Relaxed structures: HfAgGa2

Biaxial strain was applied to HfAgGa2 in the (001) plane. Positive strain is tensile. The atoms and the rest of the lattice relaxed, so that the only stress is the imposed one.

HfAgGa2 (P4/mmm), relaxed in r2SCAN (VASP):
{"group": "P4/mmm", "cell": {"a": 4.176, "c": 3.921}, "sites": [["Ag", "1c", 0.5, 0.5, 0], ["Ga", "2e", 0, 0.5, 0.5], ["Hf", "1a", 0, 0, 0]]}

HfAgGa2 (P4/mmm), -3% biaxial strain in the (001) plane, relaxed in r2SCAN (VASP):
{"group": "P4/mmm", "cell": {"a": 4.051, "c": 4.034}, "sites": [["Ag", "1c", 0.5, 0.5, 0], ["Ga", "2e", 0, 0.5, 0.5], ["Hf", "1a", 0, 0, 0]]}

HfAgGa2 (P4/mmm), -3% biaxial strain in the (001) plane, relaxed in PBE (VASP):
{"group": "P4/mmm", "cell": {"a": 4.09, "c": 4.072}, "sites": [["Ag", "1c", 0.5, 0.5, 0], ["Ga", "2e", 0, 0.5, 0.5], ["Hf", "1a", 0, 0, 0]]}

HfAgGa2 (P4/mmm), -1.5% biaxial strain in the (001) plane, relaxed in r2SCAN (VASP):
{"group": "P4/mmm", "cell": {"a": 4.113, "c": 3.974}, "sites": [["Ag", "1c", 0.5, 0.5, 0], ["Ga", "2e", 0, 0.5, 0.5], ["Hf", "1a", 0, 0, 0]]}

HfAgGa2 (P4/mmm), -1.5% biaxial strain in the (001) plane, relaxed in PBE (VASP):
{"group": "P4/mmm", "cell": {"a": 4.154, "c": 4.014}, "sites": [["Ag", "1c", 0.5, 0.5, 0], ["Ga", "2e", 0, 0.5, 0.5], ["Hf", "1a", 0, 0, 0]]}

HfAgGa2 (P4/mmm), +1.5% biaxial strain in the (001) plane, relaxed in r2SCAN (VASP):
{"group": "P4/mmm", "cell": {"a": 4.238, "c": 3.869}, "sites": [["Ag", "1c", 0.5, 0.5, 0], ["Ga", "2e", 0, 0.5, 0.5], ["Hf", "1a", 0, 0, 0]]}

HfAgGa2 (P4/mmm), +1.5% biaxial strain in the (001) plane, relaxed in PBE (VASP):
{"group": "P4/mmm", "cell": {"a": 4.28, "c": 3.898}, "sites": [["Ag", "1c", 0.5, 0.5, 0], ["Ga", "2e", 0, 0.5, 0.5], ["Hf", "1a", 0, 0, 0]]}

HfAgGa2 (P4/mmm), +3% biaxial strain in the (001) plane, relaxed in r2SCAN (VASP):
{"group": "P4/mmm", "cell": {"a": 4.301, "c": 3.804}, "sites": [["Ag", "1c", 0.5, 0.5, 0], ["Ga", "2e", 0, 0.5, 0.5], ["Hf", "1a", 0, 0, 0]]}

HfAgGa2 (P4/mmm), +3% biaxial strain in the (001) plane, relaxed in PBE (VASP):
{"group": "P4/mmm", "cell": {"a": 4.343, "c": 3.833}, "sites": [["Ag", "1c", 0.5, 0.5, 0], ["Ga", "2e", 0, 0.5, 0.5], ["Hf", "1a", 0, 0, 0]]}

HfAgGa2 (P4/mmm), +3% biaxial strain in the (001) plane, other dimensions held, relaxed in r2SCAN (VASP):
{"group": "P4/mmm", "cell": {"a": 4.301, "c": 3.921}, "sites": [["Ag", "1c", 0.5, 0.5, 0], ["Ga", "2e", 0, 0.5, 0.5], ["Hf", "1a", 0, 0, 0]]}

HfAgGa2 (P4/mmm), +3% biaxial strain in the (001) plane, other dimensions held, relaxed in PBE (VASP):
{"group": "P4/mmm", "cell": {"a": 4.343, "c": 3.958}, "sites": [["Ag", "1c", 0.5, 0.5, 0], ["Ga", "2e", 0, 0.5, 0.5], ["Hf", "1a", 0, 0, 0]]}
